Relaxed structures: Al5InN6

In Al5InN6, a fraction x of the In atoms was replaced by Ga. Every composition used one cell of 24 atoms with 2 of these sites, and the atoms and the lattice relaxed.

Al5GaN6 (C2/m), relaxed in PBEsol (VASP):
{"group": "C2/m", "cell": {"a": 4.994, "b": 8.648, "c": 4.994, "beta": 109.5}, "sites": [["Al", "2a", 0, 0, 0], ["Al", "4g", 0, 0.3337, 0], ["Al", "4h", 0, 0.167, 0.5], ["Ga", "2d", 0, 0.5, 0.5], ["N", "4i", 0.2456, 0, 0.7551], ["N", "8j", 0.2461, 0.1695, 0.2474]]}
